Relaxed structures: RhCo2Ag

In RhCo2Ag, every Co atom was replaced by Ni or Ru. Each began in the structure of RhCo2Ag, and the atoms and the lattice relaxed within its symmetry.

RhCo2Ag (P3m1), spin-polarized, relaxed in PBEsol (GPAW):
{"group": "P3m1", "cell": {"a": 2.647, "c": 8.565}, "sites": [["Ag", "1c", "2/3", "1/3", 0.3848], ["Co", "1b", "1/3", "2/3", 0.6487], ["Co", "1c", "2/3", "1/3", 0.8649], ["Rh", "1b", "1/3", "2/3", 0.1015]]}

RhCo2Ag (P3m1), spin-polarized, relaxed in PW91 (VASP):
{"group": "P3m1", "cell": {"a": 2.685, "c": 8.694}, "sites": [["Ag", "1c", "2/3", "1/3", 0.3846], ["Co", "1b", "1/3", "2/3", 0.6507], ["Co", "1c", "2/3", "1/3", 0.8648], ["Rh", "1b", "1/3", "2/3", 0.0999]]}

RhCo2Ag (P3m1), spin-polarized, relaxed in SCAN (VASP):
{"group": "P3m1", "cell": {"a": 2.651, "c": 8.601}, "sites": [["Ag", "1c", "2/3", "1/3", 0.385], ["Co", "1b", "1/3", "2/3", 0.6509], ["Co", "1c", "2/3", "1/3", 0.8645], ["Rh", "1b", "1/3", "2/3", 0.0997]]}

RhCo2Ag (P3m1), spin-polarized, relaxed in AM05 (SIESTA):
{"group": "P3m1", "cell": {"a": 2.645, "c": 8.539}, "sites": [["Ag", "1c", "2/3", "1/3", 0.3843], ["Co", "1b", "1/3", "2/3", 0.6495], ["Co", "1c", "2/3", "1/3", 0.8651], ["Rh", "1b", "1/3", "2/3", 0.1011]]}

RhNi2Ag (P3m1), spin-polarized, relaxed in PW91 (VASP):
{"group": "P3m1", "cell": {"a": 2.693, "c": 8.68}, "sites": [["Ag", "1c", "2/3", "1/3", 0.3855], ["Ni", "1b", "1/3", "2/3", 0.647], ["Ni", "1c", "2/3", "1/3", 0.8663], ["Rh", "1b", "1/3", "2/3", 0.1011]]}

RhNi2Ag (P3m1), spin-polarized, relaxed in AM05 (SIESTA):
{"group": "P3m1", "cell": {"a": 2.651, "c": 8.515}, "sites": [["Ag", "1c", "2/3", "1/3", 0.3852], ["Ni", "1b", "1/3", "2/3", 0.6467], ["Ni", "1c", "2/3", "1/3", 0.866], ["Rh", "1b", "1/3", "2/3", 0.1021]]}

RhRu2Ag (P3m1), relaxed in PBEsol (GPAW):
{"group": "P3m1", "cell": {"a": 2.718, "c": 8.899}, "sites": [["Ag", "1c", "2/3", "1/3", 0.3758], ["Rh", "1b", "1/3", "2/3", 0.1082], ["Ru", "1b", "1/3", "2/3", 0.6445], ["Ru", "1c", "2/3", "1/3", 0.8715]]}

RhRu2Ag (P3m1), relaxed in PW91 (VASP):
{"group": "P3m1", "cell": {"a": 2.752, "c": 9.039}, "sites": [["Ag", "1c", "2/3", "1/3", 0.3755], ["Rh", "1b", "1/3", "2/3", 0.1064], ["Ru", "1b", "1/3", "2/3", 0.6468], ["Ru", "1c", "2/3", "1/3", 0.8714]]}

RhRu2Ag (P3m1), relaxed in SCAN (VASP):
{"group": "P3m1", "cell": {"a": 2.711, "c": 8.921}, "sites": [["Ag", "1c", "2/3", "1/3", 0.3755], ["Rh", "1b", "1/3", "2/3", 0.1052], ["Ru", "1b", "1/3", "2/3", 0.6484], ["Ru", "1c", "2/3", "1/3", 0.8709]]}

RhRu2Ag (P3m1), relaxed in AM05 (SIESTA):
{"group": "P3m1", "cell": {"a": 2.716, "c": 8.893}, "sites": [["Ag", "1c", "2/3", "1/3", 0.3753], ["Rh", "1b", "1/3", "2/3", 0.1079], ["Ru", "1b", "1/3", "2/3", 0.6448], ["Ru", "1c", "2/3", "1/3", 0.872]]}

RhRu2Ag (P3m1), held on the lattice of RhCo2Ag, relaxed in PBEsol (GPAW):
{"group": "P3m1", "cell": {"a": 2.647, "c": 8.565}, "sites": [["Ag", "1c", "2/3", "1/3", 0.3756], ["Rh", "1b", "1/3", "2/3", 0.1126], ["Ru", "1b", "1/3", "2/3", 0.6396], ["Ru", "1c", "2/3", "1/3", 0.8721]]}

RhRu2Ag (P3m1), held on the lattice of RhCo2Ag, relaxed in PW91 (VASP):
{"group": "P3m1", "cell": {"a": 2.685, "c": 8.694}, "sites": [["Ag", "1c", "2/3", "1/3", 0.3753], ["Rh", "1b", "1/3", "2/3", 0.1112], ["Ru", "1b", "1/3", "2/3", 0.6414], ["Ru", "1c", "2/3", "1/3", 0.8721]]}

RhRu2Ag (P3m1), held on the lattice of RhCo2Ag, relaxed in AM05 (SIESTA):
{"group": "P3m1", "cell": {"a": 2.645, "c": 8.539}, "sites": [["Ag", "1c", "2/3", "1/3", 0.3752], ["Rh", "1b", "1/3", "2/3", 0.1127], ["Ru", "1b", "1/3", "2/3", 0.6395], ["Ru", "1c", "2/3", "1/3", 0.8726]]}
